Magnetic moments of Mn3SiO5 (C2/m)

The starting structure is that of Cd3SiO5 (P4/nmm), with Cd replaced by Mn.

Method
VASP relaxed the atoms and the lattice in PBE+U, with PBE PAW potentials (O, Si, Mn_pv), a 520 eV cutoff, Gaussian smearing of 0.05 eV, U = 3.9 eV on Mn d and 4×4×5 k-points along the computed cell's own vectors. r2SCAN was run once at that geometry, with no U, from the same starting spins. The spins are collinear and spin–orbit coupling is left out, so no moment has an orbital part. An atom's moment is the part within a sphere round it, so the atoms' moments needn't add up to the cell's. In a test, such moments on V to Ni lay typically 0.2 to 0.4 μB from measured ordered moments. In a test, a search of spin orders like the one below ended with antiparallel spins for three in four known antiferromagnets, and with parallel ones for seven in eight ferromagnets.

Computing times, on virtual CPUs of a shared Intel Xeon server
Method | k-points | Work | Runs | Total CPU time
PBE+U (VASP) | 4×4×5 | 1 cell of 18 atoms, relaxed | 7 | 80 min
r2SCAN (VASP) | 4×4×5 | 1 cell of 18 atoms, fixed geometry | 1 | 27 min
A total includes any relaxation, mostly from another method's geometry, and further runs for band edges, spin states, other properties or references, whose cells and meshes can differ.

A machine-learned potential finds that the relaxed structure, once disturbed, distorts and gains about 6 meV per atom or more. The relaxed crystal lies within 0.1 Å of the higher symmetry P4/nmm. In a test of crystals so near a higher symmetry, about one in twenty had stopped over 1 meV per atom short of its minimum. The PBE+U formation energy is against the pure elements, each relaxed by the same method but with no U on Mn. It includes the fitted corrections of Wang et al. (2021) that the Materials Project uses: −0.687 eV for each O and −1.668 eV for each Mn. In a test on known compounds, such values lay typically 0.05 eV per atom from measured enthalpies, and over 0.18 in one case of ten. It doesn't show whether the crystal is stable against other compounds.

Structure
The crystal is monoclinic (C2/m). Its 18-atom cell in fractional coordinates:
a, b, c = 6.679, 6.679, 4.825 Å; α, β, γ = 90.01°, 89.99°, 90.22°
O 0.998 0.502 0.3694
O 0.502 0.998 0.6306
O 0.3049 0.4992 0.7905
O 0.6931 0.4994 0.7905
O 0.0008 0.1951 0.7905
O 0.0006 0.8069 0.7905
O 0.4992 0.3049 0.2095
O 0.1951 0.0008 0.2095
O 0.4994 0.6931 0.2095
O 0.8069 0.0006 0.2095
Si 0.001 0.001 0
Si 0.499 0.499 0
Mn 0.9984 0.5016 0.9491
Mn 0.5016 0.9984 0.0509
Mn 0.25 0.25 0.5
Mn 0.25 0.75 0.5
Mn 0.75 0.25 0.5
Mn 0.75 0.75 0.5

Spin moments in μB, in the same order of atoms:
PBE+U: 0.00 0.00 0.02 −0.01 0.02 −0.01 0.02 0.02 −0.01 −0.01 0.00 0.00 4.59 4.59 4.63 −4.63 −4.63 −4.62
r2SCAN: 0.01 0.01 0.02 −0.02 0.02 −0.02 0.02 0.02 −0.02 −0.02 0.00 0.00 4.50 4.50 4.55 −4.56 −4.56 −4.55

Results
Net spin moment of the 18-atom cell: PBE+U gives 0.00 μB, r2SCAN gives 0.00 μB
Formation energy: PBE+U gives −2.432 eV/atom
Volume: PBE+U gives 11.96 Å³ per atom

In PBE+U the state given has antiparallel spins that cancel, and a gap at the computed k-points. Its spins started with sizes of 5 μB on Mn. The crystal was first relaxed from a start with parallel spins, and two other patterns of signs were then tried at that geometry. The lower lay 28 meV per atom of Mn below the first state, so it was relaxed in its turn and is the one given. The first had parallel spins, with a net moment of 30.00 μB for this cell. An order that wasn't tried may lie lower. The relaxation kept the symmetry of the atoms and their starting spins. Any distortions of under 0.02 Å were then averaged out. The crystal started in the space group P4/nmm and ended in C2/m. That change may belong to this one state at 0 K, and need not be seen in a sample.